Tetragonal SnWO4 from first principles

This crystal was derived from SnO2 (P42/mnm) by replacing 50% of the Sn by W in an ordered pattern. Relaxed with PBEsol (ABINIT) in place of PBEsol (VASP), this cell has a mean distance from Sn to its 6 nearest neighbours of 2.29 Å in place of 2.19 Å, so its geometry is uncertain.

Structure relaxed by PBEsol in the program VASP. Relaxed separately: PBE (Quantum ESPRESSO).

Computing times, on virtual CPUs of a shared server
Method | k-points | One run
PBEsol (VASP) | 7×7×7 | not given
PBE (Quantum ESPRESSO) | 7×7×7 | 3 min on 8 CPUs
LAK (VASP) | 7×7×7 | not given
One run is the wall time to compute the 12-atom cell from scratch, at fixed geometry with those k-points, plus any analysis of its bands, orbitals and charges, which differs between methods.

The density of states is a broadened average over interpolated bands, and can be 20% or more from the value at the Fermi level itself. Spin-orbit coupling is left out of the properties listed below, though the crystal holds W.

Tetragonal, I41md (No. 109), with a = 6.730 Å, c = 6.577 Å
O 8b (0.201, 0, 0.276), 8b (0.186, 0, 0.727)
W 4a (0, 0, 0.502)
Sn 4a (0, 0, 0.993)

Property | Method and value
Band gap (eV) | PBEsol gives 0.00, PBE gives 0.37
Formation energy (eV/atom) | PBEsol gives −1.768, PBE gives −1.664
Volume per atom (Å³) | PBEsol gives 12.41, PBE gives 13.79
Density of states within 0.4 eV of E_F (states/eV per atom) | PBEsol gives 0.43

It has no band gap in PBEsol, and the states at the Fermi level are mainly W d and O p. In ABINIT, PBEsol gives a volume per atom of 13.10 Å³ and a density of states within 0.4 eV of E_F of 0.26 states/eV per atom.

At 0 K, PBEsol finds almost no stiffness against one strain.